Relaxed structures: Ti2ZnN

In Ti2ZnN, one Zn atom in 8 was replaced by Al, Co or Ni. All runs used one cell of 32 atoms, in which the atoms and the lattice relaxed.

Al substituting for Zn in Ti2ZnN (P63/mmc), 1 in 8, relaxed in r2SCAN:
{"group": "P-6m2", "cell": {"a": 6.007, "c": 13.341}, "sites": [["Al", "1a", 0, 0, 0], ["N", "2h", "1/3", "2/3", 0.2512], ["N", "6n", 0.3333, 0.1667, 0.2506], ["Ti", "2g", 0, 0, 0.335], ["Ti", "2i", "2/3", "1/3", 0.1654], ["Ti", "6n", 0.1671, 0.3343, 0.1665], ["Ti", "6n", 0.5002, 0.0003, 0.3349], ["Zn", "1f", "2/3", "1/3", 0.5], ["Zn", "3j", 0.0078, 0.5039, 0], ["Zn", "3k", 0.1668, 0.3336, 0.5]]}

Al substituting for Zn in Ti2ZnN (P63/mmc), 1 in 8, relaxed in PBEsol:
{"group": "P-6m2", "cell": {"a": 5.971, "c": 13.255}, "sites": [["Al", "1a", 0, 0, 0], ["N", "2h", "1/3", "2/3", 0.2512], ["N", "6n", 0.3334, 0.1667, 0.2506], ["Ti", "2g", 0, 0, 0.3348], ["Ti", "2i", "2/3", "1/3", 0.1656], ["Ti", "6n", 0.1671, 0.3342, 0.1669], ["Ti", "6n", 0.5002, 0.0004, 0.3347], ["Zn", "1f", "2/3", "1/3", 0.5], ["Zn", "3j", 0.0076, 0.5038, 0], ["Zn", "3k", 0.1668, 0.3336, 0.5]]}

Al substituting for Zn in Ti2ZnN (P63/mmc), 1 in 8, relaxed in HSE06:
{"group": "P-6m2", "cell": {"a": 5.99, "c": 13.383}, "sites": [["Al", "1a", 0, 0, 0], ["N", "2h", "1/3", "2/3", 0.2508], ["N", "6n", 0.3333, 0.1666, 0.2502], ["Ti", "2g", 0, 0, 0.333], ["Ti", "2i", "2/3", "1/3", 0.1668], ["Ti", "6n", 0.1671, 0.3342, 0.1674], ["Ti", "6n", 0.5, 0.0001, 0.333], ["Zn", "1f", "2/3", "1/3", 0.5], ["Zn", "3j", 0.0058, 0.5029, 0], ["Zn", "3k", 0.1667, 0.3335, 0.5]]}

Co substituting for Zn in Ti2ZnN (P63/mmc), 1 in 8, spin-polarized, relaxed in r2SCAN:
{"group": "P-6m2", "cell": {"a": 5.976, "c": 13.321}, "sites": [["Co", "1a", 0, 0, 0], ["N", "2h", "1/3", "2/3", 0.2485], ["N", "6n", 0.3326, 0.1663, 0.249], ["Ti", "2g", 0, 0, 0.3349], ["Ti", "2i", "2/3", "1/3", 0.1644], ["Ti", "6n", 0.0004, 0.5002, 0.3336], ["Ti", "6n", 0.1648, 0.3296, 0.1619], ["Zn", "1f", "2/3", "1/3", 0.5], ["Zn", "3j", 0.5006, 0.0012, 0], ["Zn", "3k", 0.167, 0.3341, 0.5]]}

Co substituting for Zn in Ti2ZnN (P63/mmc), 1 in 8, spin-polarized, relaxed in PBEsol:
{"group": "P-6m2", "cell": {"a": 5.938, "c": 13.188}, "sites": [["Co", "1a", 0, 0, 0], ["N", "2h", "1/3", "2/3", 0.2467], ["N", "6n", 0.3322, 0.1661, 0.2484], ["Ti", "2g", 0, 0, 0.3339], ["Ti", "2i", "2/3", "1/3", 0.1653], ["Ti", "6n", 0.0011, 0.5006, 0.3326], ["Ti", "6n", 0.1638, 0.3276, 0.1602], ["Zn", "1f", "2/3", "1/3", 0.5], ["Zn", "3j", 0.503, 0.006, 0], ["Zn", "3k", 0.1675, 0.335, 0.5]]}

Co substituting for Zn in Ti2ZnN (P63/mmc), 1 in 8, spin-polarized, relaxed in HSE06 (doubtful):
{"group": "P-6m2", "cell": {"a": 5.974, "c": 13.374}, "sites": [["Co", "1a", 0, 0, 0], ["N", "2h", "1/3", "2/3", 0.2495], ["N", "6n", 0.3331, 0.1666, 0.2495], ["Ti", "2g", 0, 0, 0.3331], ["Ti", "2i", "2/3", "1/3", 0.1659], ["Ti", "6n", 0.0001, 0.5001, 0.3325], ["Ti", "6n", 0.1656, 0.3312, 0.1654], ["Zn", "1f", "2/3", "1/3", 0.5], ["Zn", "3j", 0.0036, 0.5018, 0], ["Zn", "3k", 0.1667, 0.3333, 0.5]]}

Ni substituting for Zn in Ti2ZnN (P63/mmc), 1 in 8, relaxed in r2SCAN:
{"group": "P-6m2", "cell": {"a": 5.985, "c": 13.259}, "sites": [["N", "2h", "1/3", "2/3", 0.247], ["N", "6n", 0.3327, 0.1664, 0.2483], ["Ni", "1a", 0, 0, 0], ["Ti", "2g", 0, 0, 0.3338], ["Ti", "2i", "2/3", "1/3", 0.1652], ["Ti", "6n", 0.0011, 0.5005, 0.333], ["Ti", "6n", 0.1644, 0.3288, 0.1606], ["Zn", "1f", "2/3", "1/3", 0.5], ["Zn", "3j", 0.504, 0.008, 0], ["Zn", "3k", 0.167, 0.334, 0.5]]}

Ni substituting for Zn in Ti2ZnN (P63/mmc), 1 in 8, relaxed in PBEsol:
{"group": "P-6m2", "cell": {"a": 5.949, "c": 13.17}, "sites": [["N", "2h", "1/3", "2/3", 0.2469], ["N", "6n", 0.3326, 0.1663, 0.2485], ["Ni", "1a", 0, 0, 0], ["Ti", "2g", 0, 0, 0.3337], ["Ti", "2i", "2/3", "1/3", 0.1655], ["Ti", "6n", 0.001, 0.5005, 0.3328], ["Ti", "6n", 0.1644, 0.3288, 0.1611], ["Zn", "1f", "2/3", "1/3", 0.5], ["Zn", "3j", 0.5039, 0.0078, 0], ["Zn", "3k", 0.1672, 0.3344, 0.5]]}

Ni substituting for Zn in Ti2ZnN (P63/mmc), 1 in 8, relaxed in HSE06:
{"group": "P-6m2", "cell": {"a": 5.964, "c": 13.335}, "sites": [["N", "2h", "1/3", "2/3", 0.2472], ["N", "6n", 0.333, 0.1665, 0.2483], ["Ni", "1a", 0, 0, 0], ["Ti", "2g", 0, 0, 0.3322], ["Ti", "2i", "2/3", "1/3", 0.1666], ["Ti", "6n", 0.0008, 0.5004, 0.3314], ["Ti", "6n", 0.1643, 0.3286, 0.1624], ["Zn", "1f", "2/3", "1/3", 0.5], ["Zn", "3j", 0.5037, 0.0073, 0], ["Zn", "3k", 0.1664, 0.3327, 0.5]]}
